SrPbHfTiO6 (Pmmm)

This crystal was built from Ba2HfTiO6 (Amm2; itself made from BaTiO3 by substitution) by replacing Ba by Sr, then replacing 50% of the Sr by Pb in an ordered pattern.

How was it computed?
Quantum ESPRESSO relaxed the cell in PBEsol, with PseudoDojo 0.4.1 norm-conserving PBEsol pseudopotentials, cutoffs of 80 Ry for the orbitals and 320 Ry for the density, and Gaussian smearing of 0.02 eV. That geometry also served for r2SCAN (VASP). A copy was also relaxed with the machine-learned potential SevenNet-l3i5.

Computing times, on virtual CPUs of a shared server
Method | k-points | One run
PBEsol (Quantum ESPRESSO) | 6×5×5 | 2.4 min on 6 CPUs
r2SCAN (VASP) | 6×5×5 | not given
SevenNet-l3i5 | n/a | 1 s on 1 CPU
One run is the wall time to compute the 10-atom cell from scratch, at fixed geometry with those k-points, plus any analysis of its bands, orbitals and charges, which differs between methods.

A machine-learned potential finds that this structure, once disturbed, distorts and gains at least 19 meV per atom. Spin-orbit coupling is left out of the properties listed below, though the crystal holds Pb.

What does the calculation predict?
Method | Band gap (eV) | Formation energy (eV/atom) | Volume per atom (Å³)
PBEsol | 2.28 | −2.903 | 12.82
SevenNet-l3i5 | n/a | −2.825 | 13.34
r2SCAN | 2.68 | n/a | n/a

In PBEsol the gap is indirect; the valence edge is mainly O p and Pb s; the conduction edge is mainly Ti d.

What is known of its stability?
At 0 K, SevenNet-l3i5 finds it unstable, with imaginary vibration at the zone centre (down to 248i cm⁻¹).

Where are the atoms?
The crystal is orthorhombic (Pmmm). Its primitive cell in fractional coordinates:
a, b, c = 4.026, 5.658, 5.629 Å; α, β, γ = 90°, 90°, 90°
O 0.5 0.036 0.036
O 0 0.7756 0.2896
O 0 0.2964 0.2896
O 0.5 0.536 0.536
O 0 0.2964 0.7824
O 0 0.7756 0.7824
Ti 0 0.536 0.536
Pb 0.5 0.036 0.536
Sr 0.5 0.536 0.036
Hf 0 0.036 0.036